Relaxed structures: MnFeNi

One point defect at a time was put into MnFeNi: Mn vacancy; Ni-on-Mn antisite. The perfect cell has 54 atoms. Its lattice was held, and the atoms relaxed.

MnFeNi (I4mm), spin-polarized, relaxed in PBE:
{"group": "I4mm", "cell": {"a": 2.501, "c": 10.768}, "sites": [["Fe", "2a", 0, 0, 0.0001], ["Mn", "2a", 0, 0, 0.6659], ["Ni", "2a", 0, 0, 0.334]]}

A neutral Mn vacancy in MnFeNi (I4mm), 54-atom cell, spin-polarized, relaxed in PBE:
{"group": "P4mm", "cell": {"a": 7.504, "c": 10.768}, "sites": [["Fe", "1a", 0, 0, 0.5], ["Fe", "1b", 0.5, 0.5, 0.0022], ["Fe", "4d", 0.1666, 0.1666, 0.0021], ["Fe", "4d", 0.3333, 0.3333, 0.501], ["Fe", "4e", 0, 0.3346, 0.4998], ["Fe", "4f", 0.1667, 0.5, 0.9979], ["Mn", "1b", 0.5, 0.5, 0.3344], ["Mn", "4d", 0.168, 0.168, 0.334], ["Mn", "4d", 0.3389, 0.3389, 0.835], ["Mn", "4e", 0, 0.3114, 0.8308], ["Mn", "4f", 0.167, 0.5, 0.3346], ["Ni", "1a", 0, 0, 0.1662], ["Ni", "1b", 0.5, 0.5, 0.6658], ["Ni", "4d", 0.1668, 0.1668, 0.6633], ["Ni", "4d", 0.3332, 0.3332, 0.166], ["Ni", "4e", 0, 0.3344, 0.1661], ["Ni", "4f", 0.1665, 0.5, 0.6686]]}

A neutral Ni-on-Mn antisite in MnFeNi (I4mm), 54-atom cell, spin-polarized, relaxed in PBE:
{"group": "P4mm", "cell": {"a": 7.504, "c": 10.768}, "sites": [["Fe", "1a", 0, 0, 0.4981], ["Fe", "1b", 0.5, 0.5, 0.0026], ["Fe", "4d", 0.1672, 0.1672, 0.0007], ["Fe", "4d", 0.333, 0.333, 0.5001], ["Fe", "4e", 0, 0.3336, 0.4998], ["Fe", "4f", 0.1673, 0.5, 0.9998], ["Mn", "1b", 0.5, 0.5, 0.3324], ["Mn", "4d", 0.1671, 0.1671, 0.3343], ["Mn", "4d", 0.3372, 0.3372, 0.8348], ["Mn", "4e", 0, 0.3267, 0.8325], ["Mn", "4f", 0.1646, 0.5, 0.3347], ["Ni", "1a", 0, 0, 0.1659], ["Ni", "1a", 0, 0, 0.8324], ["Ni", "1b", 0.5, 0.5, 0.6647], ["Ni", "4d", 0.1664, 0.1664, 0.665], ["Ni", "4d", 0.3326, 0.3326, 0.1664], ["Ni", "4e", 0, 0.3335, 0.1661], ["Ni", "4f", 0.167, 0.5, 0.6666]]}
